Relaxed structures: Ta3B2Si

A uniaxial stress strained Ta3B2Si along [0001]. Positive strain is tensile. Indices refer to the conventional cell of the ordered crystal (P-3m1). The atoms and the rest of the lattice relaxed, so that the only stress is the imposed one.

Ta3B2Si (P-3m1), unstable to distortion according to a learned potential, relaxed in LDA (VASP):
{"group": "P-3m1", "cell": {"a": 3.24, "c": 8.739}, "sites": [["B", "2d", "1/3", "2/3", 0.849], ["Si", "1b", 0, 0, 0.5], ["Ta", "1a", 0, 0, 0], ["Ta", "2d", "1/3", "2/3", 0.2879]]}

Ta3B2Si (P-3m1), +0.8% uniaxial strain along [0001], relaxed in LDA (VASP):
{"group": "P-3m1", "cell": {"a": 3.231, "c": 8.809}, "sites": [["B", "2d", "1/3", "2/3", 0.8495], ["Si", "1b", 0, 0, 0.5], ["Ta", "1a", 0, 0, 0], ["Ta", "2d", "1/3", "2/3", 0.2869]]}

Ta3B2Si (P-3m1), +1.6% uniaxial strain along [0001], relaxed in LDA (VASP):
{"group": "P-3m1", "cell": {"a": 3.222, "c": 8.879}, "sites": [["B", "2d", "1/3", "2/3", 0.85], ["Si", "1b", 0, 0, 0.5], ["Ta", "1a", 0, 0, 0], ["Ta", "2d", "1/3", "2/3", 0.286]]}

Ta3B2Si (P-3m1), +2.4% uniaxial strain along [0001], relaxed in LDA (VASP):
{"group": "P-3m1", "cell": {"a": 3.213, "c": 8.949}, "sites": [["B", "2d", "1/3", "2/3", 0.8505], ["Si", "1b", 0, 0, 0.5], ["Ta", "1a", 0, 0, 0], ["Ta", "2d", "1/3", "2/3", 0.285]]}

Ta3B2Si (P-3m1), +2.4% uniaxial strain along [0001], other dimensions held, relaxed in LDA (VASP):
{"group": "P-3m1", "cell": {"a": 3.24, "c": 8.949}, "sites": [["B", "2d", "1/3", "2/3", 0.8504], ["Si", "1b", 0, 0, 0.5], ["Ta", "1a", 0, 0, 0], ["Ta", "2d", "1/3", "2/3", 0.2846]]}
